Relaxed structures: ZrAg

One point defect at a time was put into ZrAg: Zr vacancy; Ag vacancy. The perfect cell has 32 atoms. Its lattice was held, and the atoms relaxed.

A neutral Zr vacancy in ZrAg (P4/nmm), 32-atom cell, relaxed in r2SCAN:
{"group": "I4mm", "cell": {"a": 9.847, "c": 13.2}, "sites": [["Ag", "2a", 0, 0, 0.1854], ["Ag", "2a", 0, 0, 0.6826], ["Ag", "4b", 0, 0.5, 0.1808], ["Ag", "8c", 0.249, 0.249, 0.1815], ["Ag", "8d", 0, 0.2298, 0.0581], ["Ag", "8d", 0, 0.2485, 0.5725], ["Zr", "2a", 0, 0, 0.4443], ["Zr", "4b", 0, 0.5, 0.4482], ["Zr", "8c", 0.2446, 0.2446, 0.4483], ["Zr", "8d", 0, 0.2433, 0.8099], ["Zr", "8d", 0, 0.252, 0.3003]]}

A neutral Zr vacancy in ZrAg (P4/nmm), 32-atom cell, relaxed in PBEsol:
{"group": "I4mm", "cell": {"a": 9.756, "c": 13.029}, "sites": [["Ag", "2a", 0, 0, 0.1861], ["Ag", "2a", 0, 0, 0.6824], ["Ag", "4b", 0, 0.5, 0.181], ["Ag", "8c", 0.2492, 0.2492, 0.1818], ["Ag", "8d", 0, 0.2305, 0.0584], ["Ag", "8d", 0, 0.2487, 0.5718], ["Zr", "2a", 0, 0, 0.4445], ["Zr", "4b", 0, 0.5, 0.4484], ["Zr", "8c", 0.245, 0.245, 0.4483], ["Zr", "8d", 0, 0.2437, 0.8096], ["Zr", "8d", 0, 0.252, 0.3003]]}

A neutral Ag vacancy in ZrAg (P4/nmm), 32-atom cell, relaxed in r2SCAN:
{"group": "I4mm", "cell": {"a": 9.847, "c": 13.2}, "sites": [["Ag", "2a", 0, 0, 0.6821], ["Ag", "4b", 0, 0.5, 0.1822], ["Ag", "8c", 0.2499, 0.2499, 0.1808], ["Ag", "8d", 0, 0.2465, 0.0696], ["Ag", "8d", 0, 0.2512, 0.569], ["Zr", "2a", 0, 0, 0.4516], ["Zr", "2a", 0, 0, 0.948], ["Zr", "4b", 0, 0.5, 0.4452], ["Zr", "8c", 0.2498, 0.2498, 0.4471], ["Zr", "8d", 0, 0.2434, 0.3011], ["Zr", "8d", 0, 0.2498, 0.8027]]}

A neutral Ag vacancy in ZrAg (P4/nmm), 32-atom cell, relaxed in PBEsol:
{"group": "I4mm", "cell": {"a": 9.756, "c": 13.029}, "sites": [["Ag", "2a", 0, 0, 0.6826], ["Ag", "4b", 0, 0.5, 0.1826], ["Ag", "8c", 0.2498, 0.2498, 0.6812], ["Ag", "8d", 0, 0.2462, 0.0693], ["Ag", "8d", 0, 0.2512, 0.5688], ["Zr", "2a", 0, 0, 0.4518], ["Zr", "2a", 0, 0, 0.9481], ["Zr", "4b", 0, 0.5, 0.4453], ["Zr", "8c", 0.2497, 0.2497, 0.4471], ["Zr", "8d", 0, 0.2429, 0.3007], ["Zr", "8d", 0, 0.25, 0.8029]]}
